Relaxed structures: In2GaAl3Sb6

One point defect at a time was put into In2GaAl3Sb6: Al vacancy (site 3 of 3); Ga-on-In antisite (site 2 of 2). The perfect cell has 36 atoms. Its lattice was held, and the atoms relaxed.

In2GaAl3Sb6 (P1), relaxed in r2SCAN+D4:
36
Lattice="4.217 -3.1326 8.4161 -2.7836 6.2652 8.4233 -7.0007 -9.3978 0.0072" pbc="T T T"
Sb -4.999 -6.812 0.757
In -2.793 -5.225 1.446
Sb -0.62 -0.591 2.148
Al -5.613 -8.349 2.846
Sb -3.501 -3.563 3.591
Ga -1.392 -2.083 4.212
Sb -6.283 -6.695 4.839
Sb 0.718 -3.562 4.832
Al -4.172 -5.216 5.585
Sb -2.164 -6.856 6.275
Sb -2.164 -0.591 6.275
In 0.009 -5.226 6.977
In -6.991 -2.093 6.984
In 0.009 1.04 6.977
Sb -4.785 -9.944 7.674
Sb -4.785 -3.678 7.674
Sb -4.785 2.587 7.674
Al -2.784 -8.358 8.424
Al -2.784 -2.093 8.424
Al -2.784 4.172 8.424
Sb -0.782 -3.679 9.173
Sb -0.782 2.586 9.173
In -5.577 -5.225 9.869
In 1.424 -2.093 9.862
Sb -3.403 -6.856 10.571
Sb -3.403 -0.591 10.572
Al -1.396 -5.216 11.262
Al -1.396 1.049 11.262
Sb -6.285 -3.563 12.014
Sb 0.716 -0.43 12.007
Ga -4.176 -8.348 12.635
Ga -4.176 -2.083 12.635
Sb -2.066 -3.562 13.255
Al -6.955 -5.216 14.008
Al 0.045 -2.084 14.001
Sb -4.947 -6.856 14.698

A neutral Al vacancy (site 3 of 3) in In2GaAl3Sb6 (P1), 36-atom cell, relaxed in r2SCAN:
35
Lattice="4.2315 -3.1455 8.4452 -2.7935 6.291 8.4525 -7.025 -9.4364 0.0074" pbc="T T T"
Sb -4.996 -6.826 0.778
Sb -0.644 -0.572 2.157
Al -5.642 -8.382 2.883
Sb -3.482 -3.572 3.589
Ga -1.316 -2.115 4.231
Sb -6.346 -6.735 4.924
Al -4.194 -5.229 5.589
Sb -2.151 -6.878 6.264
Sb -2.143 -0.616 6.315
In 0.071 -5.209 6.861
In -7.017 -2.096 7
In -0.06 1.106 7.168
Sb -4.836 -9.971 7.719
Sb -4.835 -3.726 7.732
Sb -4.788 2.596 7.678
Al -2.789 -8.385 8.438
Al -2.818 -2.095 8.491
Al -2.754 4.165 8.477
Sb -0.758 -3.692 9.14
Sb -0.951 2.45 9.552
In -5.696 -5.325 9.9
In -5.513 1.01 9.904
In 1.385 -2.038 9.962
Sb -3.436 -6.897 10.616
Sb -3.221 -0.483 10.623
Al -1.388 -5.246 11.252
Sb -6.285 -3.574 12.046
Sb 0.534 -0.323 12.02
Ga -4.135 -2.038 12.592
Ga -4.269 -8.433 12.666
Sb -1.957 2.625 13.028
Sb -2.054 -3.576 13.279
Al 0.091 -2.08 13.999
Al 0.005 4.192 14.039
Sb -4.966 -6.882 14.756

A neutral Al vacancy (site 3 of 3) in In2GaAl3Sb6 (P1), 36-atom cell, relaxed in PBEsol:
35
Lattice="4.2171 -3.1312 8.4152 -2.7791 6.2622 8.4201 -6.9966 -9.3936 0.005" pbc="T T T"
Sb -4.965 -6.796 0.78
Sb -0.641 -0.579 2.152
Al -5.617 -8.35 2.88
Sb -3.463 -3.546 3.572
Ga -1.287 -2.122 4.228
Sb -6.33 -6.701 4.911
Al -4.18 -5.193 5.569
Sb -2.141 -6.844 6.234
Sb -2.131 -0.598 6.283
In 0.075 -5.178 6.836
In -6.986 -2.085 6.97
In -0.058 1.109 7.152
Sb -4.762 2.581 7.645
Sb -4.825 -9.941 7.681
Sb -4.812 -3.7 7.722
Al -2.778 -8.356 8.397
Al -2.81 -2.043 8.476
Al -2.713 4.114 8.463
Sb -0.752 -3.656 9.097
Sb -0.952 2.354 9.587
In -5.691 -5.321 9.856
In 1.382 -2.021 9.942
In -5.476 1.004 9.87
Sb -3.428 -6.872 10.571
Sb -3.131 -0.402 10.614
Al -1.385 -5.218 11.196
Sb 0.466 -0.256 11.933
Sb -6.247 -3.566 11.999
Ga -4.105 -2.007 12.525
Ga -4.266 -8.401 12.609
Sb -1.932 2.547 12.923
Sb -2.046 -3.556 13.223
Al 0.093 -2.052 13.917
Al -0.001 4.138 13.976
Sb -4.936 -6.866 14.709

A neutral Al vacancy (site 3 of 3) in In2GaAl3Sb6 (P1), 36-atom cell, relaxed in r2SCAN+D4:
35
Lattice="4.217 -3.1326 8.4161 -2.7836 6.2652 8.4233 -7.0007 -9.3978 0.0072" pbc="T T T"
Sb -4.977 -6.798 0.778
Sb -0.644 -0.568 2.15
Al -5.624 -8.348 2.877
Sb -3.469 -3.557 3.576
Ga -1.305 -2.112 4.214
Sb -6.328 -6.707 4.911
Al -4.181 -5.206 5.571
Sb -2.143 -6.85 6.24
Sb -2.134 -0.616 6.289
In 0.074 -5.187 6.83
In -6.992 -2.085 6.977
In -0.063 1.101 7.15
Sb -4.771 2.582 7.65
Sb -4.82 -9.933 7.692
Sb -4.819 -3.712 7.71
Al -2.779 -8.351 8.408
Al -2.808 -2.082 8.463
Al -2.745 4.146 8.451
Sb -0.754 -3.677 9.104
Sb -0.957 2.426 9.537
In -5.683 -5.308 9.868
In 1.376 -2.025 9.934
In -5.49 1.003 9.872
Sb -3.425 -6.871 10.579
Sb -3.191 -0.466 10.588
Al -1.383 -5.225 11.21
Sb -6.259 -3.557 12.005
Sb 0.514 -0.305 11.975
Ga -4.115 -2.023 12.544
Ga -4.259 -8.4 12.622
Sb -1.941 2.602 12.964
Sb -2.046 -3.561 13.231
Al 0.093 -2.07 13.944
Al 0.005 4.171 13.989
Sb -4.947 -6.856 14.708

A neutral Ga-on-In antisite (site 2 of 2) in In2GaAl3Sb6 (P1), 36-atom cell, relaxed in r2SCAN:
36
Lattice="4.2315 -3.1455 8.4452 -2.7935 6.291 8.4525 -7.025 -9.4364 0.0074" pbc="T T T"
Sb -5.007 -6.845 0.756
In -2.796 -5.233 1.42
Sb -0.614 -0.609 2.178
Al -5.628 -8.386 2.863
Sb -3.513 -3.587 3.597
Ga -1.402 -2.108 4.258
Sb -6.287 -6.728 4.875
Sb 0.677 -3.649 4.952
Al -4.157 -5.238 5.616
Sb -2.067 -6.813 6.325
Sb -2.189 -0.572 6.307
Ga 0.001 -5.244 6.998
In -7.014 -2.095 6.984
In 0.006 1.044 7.027
Sb -4.782 -9.969 7.706
Sb -4.807 -3.692 7.7
Al -2.763 -8.371 8.446
Al -2.772 -2.127 8.439
Al -2.831 4.19 8.449
Sb -0.74 -3.76 9.096
Sb -0.818 2.603 9.228
In -5.613 -5.237 9.91
In 1.435 -2.127 9.879
Sb -3.423 -6.88 10.603
Sb -3.411 -0.601 10.588
Al -1.385 -5.24 11.254
Al -1.415 1.049 11.334
Sb 0.722 -0.444 12.031
Sb -6.311 -3.579 12.084
Ga -4.18 -8.391 12.677
Ga -4.185 -2.071 12.69
Sb -2.064 -3.577 13.263
Al 0.02 -2.063 14.054
Al 0.021 4.177 14.069
Sb -4.965 -6.889 14.748
Sb -0.681 -0.466 16.107

A neutral Ga-on-In antisite (site 2 of 2) in In2GaAl3Sb6 (P1), 36-atom cell, relaxed in PBEsol:
36
Lattice="4.2171 -3.1312 8.4152 -2.7791 6.2622 8.4201 -6.9966 -9.3936 0.005" pbc="T T T"
Sb -4.985 -6.814 0.749
In -2.784 -5.209 1.414
Sb -0.613 -0.607 2.171
Al -5.605 -8.348 2.85
Sb -3.497 -3.571 3.582
Ga -1.395 -2.099 4.241
Sb -6.261 -6.699 4.856
Sb 0.674 -3.631 4.934
Al -4.138 -5.217 5.594
Sb -2.055 -6.781 6.3
Sb -2.175 -0.57 6.283
Ga 0.005 -5.22 6.971
In -6.982 -2.084 6.953
In 0.011 1.037 7.001
Sb -4.761 -9.925 7.677
Sb -4.788 -3.675 7.671
Al -2.749 -8.33 8.413
Al -2.758 -2.115 8.408
Al -2.816 4.172 8.415
Sb -0.732 -3.743 9.061
Sb -0.809 2.59 9.192
In 1.432 -2.119 9.844
In -5.589 -5.212 9.872
Sb -3.396 -0.597 10.549
Sb -3.409 -6.847 10.563
Al -1.377 -5.217 11.211
Al -1.405 1.044 11.293
Sb -6.28 -3.563 12.037
Sb 0.725 -0.442 11.986
Ga -4.159 -8.355 12.628
Ga -4.165 -2.061 12.642
Sb -2.052 -3.559 13.213
Al 0.026 -2.054 14.003
Al 0.026 4.155 14.015
Sb -4.937 -6.858 14.69
Sb -0.674 -0.464 16.049

A neutral Ga-on-In antisite (site 2 of 2) in In2GaAl3Sb6 (P1), 36-atom cell, relaxed in r2SCAN+D4:
36
Lattice="4.217 -3.1326 8.4161 -2.7836 6.2652 8.4233 -7.0007 -9.3978 0.0072" pbc="T T T"
Sb -4.99 -6.818 0.753
In -2.786 -5.212 1.415
Sb -0.612 -0.607 2.172
Al -5.608 -8.352 2.853
Sb -3.5 -3.572 3.585
Ga -1.397 -2.099 4.243
Sb -6.265 -6.7 4.858
Sb 0.674 -3.633 4.935
Al -4.142 -5.218 5.596
Sb -2.059 -6.785 6.303
Sb -2.181 -0.57 6.285
Ga 0.002 -5.222 6.973
In -6.988 -2.086 6.959
In 0.007 1.04 7.004
Sb -4.764 -9.929 7.679
Sb -4.79 -3.678 7.673
Al -2.752 -8.335 8.416
Al -2.762 -2.118 8.41
Al -2.822 4.174 8.419
Sb -0.737 -3.746 9.063
Sb -0.817 2.592 9.197
In 1.43 -2.119 9.846
In -5.594 -5.216 9.876
Sb -3.41 -6.852 10.566
Sb -3.398 -0.599 10.551
Al -1.38 -5.219 11.214
Al -1.41 1.045 11.297
Sb -6.289 -3.564 12.043
Sb 0.72 -0.441 11.99
Ga -4.165 -8.357 12.633
Ga -4.171 -2.062 12.647
Sb -2.056 -3.561 13.216
Al 0.02 -2.055 14.006
Al 0.021 4.159 14.02
Sb -4.948 -6.861 14.697
Sb -0.679 -0.464 16.051
